Relaxed structures: Ir4CoAl5

In Ir4CoAl5, every Ir atom was replaced by Ni, Cu, Rh or Pt. Each began in the structure of Ir4CoAl5, and the atoms and the lattice relaxed within its symmetry.

Cu4CoAl5 (P4/mmm), held on the lattice of Ir4CoAl5, spin-polarized, relaxed in PBEsol (VASP):
{"group": "P4/mmm", "cell": {"a": 2.965, "c": 14.749}, "sites": [["Al", "1d", 0.5, 0.5, 0.5], ["Al", "2h", 0.5, 0.5, 0.0912], ["Al", "2h", 0.5, 0.5, 0.296], ["Co", "1a", 0, 0, 0], ["Cu", "2g", 0, 0, 0.1951], ["Cu", "2g", 0, 0, 0.3993]]}
